Relaxed structures: Al8P3As5

The P and As atoms of Al8P3As5 were arranged in different patterns on the sites that they share. All patterns used one cell of 16 atoms with 8 of these sites, and the atoms and the lattice relaxed.

Al8P3As5 (Cm), Cm order with 54% unlike pairs, relaxed in PBE (VASP):
{"group": "Cm", "cell": {"a": 26.167, "b": 3.994, "c": 6.912, "beta": 95.04}, "sites": [["Al", "2a", 0.0026, 0.5, 0.4992], ["Al", "2a", 0.0066, 0, 0.0039], ["Al", "2a", 0.1272, 0.5, 0.8812], ["Al", "2a", 0.1301, 0, 0.3714], ["Al", "2a", 0.2518, 0.5, 0.2571], ["Al", "2a", 0.2536, 0, 0.7442], ["Al", "2a", 0.3765, 0, 0.1166], ["Al", "2a", 0.3769, 0.5, 0.6338], ["As", "2a", 0.0974, 0.5, 0.5311], ["As", "2a", 0.2219, 0.5, 0.9072], ["As", "2a", 0.3464, 0.5, 0.2837], ["As", "2a", 0.4718, 0, 0.1534], ["As", "2a", 0.4718, 0.5, 0.661], ["P", "2a", 0.0984, 0, 0.0343], ["P", "2a", 0.2221, 0, 0.407], ["P", "2a", 0.3457, 0, 0.7795]]}

Al8P3As5 (Cm), Cm order with 50% unlike pairs, relaxed in PBE (VASP):
{"group": "Cm", "cell": {"a": 26.165, "b": 3.994, "c": 6.912, "beta": 95.02}, "sites": [["Al", "2a", 0.0009, 0.5, 0.4925], ["Al", "2a", 0.0045, 0, 0.0084], ["Al", "2a", 0.1258, 0.5, 0.8813], ["Al", "2a", 0.1276, 0, 0.3699], ["Al", "2a", 0.2544, 0.5, 0.2494], ["Al", "2a", 0.255, 0, 0.7538], ["Al", "2a", 0.3766, 0.5, 0.6335], ["Al", "2a", 0.3807, 0, 0.1183], ["As", "2a", 0.0956, 0.5, 0.5307], ["As", "2a", 0.221, 0.5, 0.9067], ["As", "2a", 0.2226, 0, 0.4078], ["As", "2a", 0.3491, 0.5, 0.2811], ["As", "2a", 0.4712, 0.5, 0.6606], ["P", "2a", 0.0965, 0, 0.0333], ["P", "2a", 0.3469, 0, 0.7838], ["P", "2a", 0.4728, 0, 0.1532]]}

Al8P3As5 (Cm), Cm order with 33% unlike pairs, relaxed in PBE (VASP):
{"group": "Cm", "cell": {"a": 26.176, "b": 3.994, "c": 6.911, "beta": 95.02}, "sites": [["Al", "2a", 0.001, 0.5, 0.5003], ["Al", "2a", 0.12, 0.5, 0.8806], ["Al", "2a", 0.1207, 0, 0.3667], ["Al", "2a", 0.2429, 0.5, 0.2474], ["Al", "2a", 0.2459, 0, 0.7491], ["Al", "2a", 0.3719, 0, 0.1256], ["Al", "2a", 0.3726, 0.5, 0.6228], ["Al", "2a", 0.4993, 0.5, 0.0001], ["As", "2a", 0.1513, 0, 0.7169], ["As", "2a", 0.2768, 0, 0.0947], ["As", "2a", 0.2776, 0.5, 0.5905], ["As", "2a", 0.4043, 0.5, 0.9684], ["As", "2a", 0.4059, 0, 0.4687], ["P", "2a", 0.0284, 0.5, 0.8446], ["P", "2a", 0.0292, 0, 0.3416], ["P", "2a", 0.151, 0.5, 0.2176]]}
